Crystal record: Au2SbTe (R-3m)

The starting structure is a calculated one from the Alexandria database (agm003171502).

Method
We optimised the atoms and lattice with plane-wave r2SCAN in our DFT code, keeping the symmetry. We then ran mTASK (VASP) on the result. For comparison we relaxed it with PBEsol (our DFT code) and the machine-learned potential MACE-MPA-0.

Computing times, on virtual CPUs of a shared AMD EPYC server
Method | k-points | One run
r2SCAN (our DFT code) | 11×11×11 | 55 s on 1 CPU
r2SCAN (VASP) | 11×11×11 | not given
PBEsol (our DFT code) | 11×11×11 | 34 s on 1 CPU
mTASK (VASP) | 11×11×11 | not given
r2SCAN+SOC (our DFT code) | 11×11×11 | 72 s on 2 CPUs
HSE06 (our DFT code) | 10×10×10 | 38 s on 12 CPUs
MACE-MPA-0 | n/a | under 1 s on 1 CPU
One run is the wall time to compute the 4-atom cell from scratch, at fixed geometry with those k-points, plus any analysis of its bands, orbitals and charges, which differs between methods.

The Fermi velocity is from interpolated bands, which at times puts it 10 to 20% too low. mTASK is a more strongly nonlocal form of the meta-GGA TASK, made for the gaps of low-dimensional materials. The density of states is a broadened average over interpolated bands, and can be 20% or more from the value at the Fermi level itself.

Properties
Formation energy (eV/atom): r2SCAN gives −0.026, PBEsol gives −0.047, MACE-MPA-0 gives −0.070
Volume per atom (Å³): r2SCAN gives 23.59, PBEsol gives 22.93, MACE-MPA-0 gives 24.32
Bulk modulus (GPa): PBEsol gives 97, MACE-MPA-0 gives 74
Density of states at E_F (states/eV per atom): r2SCAN gives 0.52, PBEsol gives 0.54, mTASK gives 0.48
Shear modulus (GPa): PBEsol gives 21, MACE-MPA-0 gives 19
Debye temperature from elasticity (K): PBEsol gives 159, MACE-MPA-0 gives 151
Highest phonon at Γ (cm⁻¹): PBEsol gives 132, MACE-MPA-0 gives 108
Mean Fermi velocity (10⁵ m/s): r2SCAN gives 9.3, PBEsol gives 9.2, mTASK gives 10.1

It has no band gap in r2SCAN. It has none in HSE06 either.

Stability
At 0 K, PBEsol finds no imaginary vibration at the zone centre.

Structure
The crystal is trigonal (R-3m). Its primitive cell in extended XYZ format, in Å:
4
Lattice="-4.071 0 0 2.0355 -3.5256 0 2.0355 1.1752 6.5744" pbc="T T T"
Sb 0 0 0
Te 2.036 -1.175 3.287
Au 0 0 4.977
Au 0 -2.35 1.597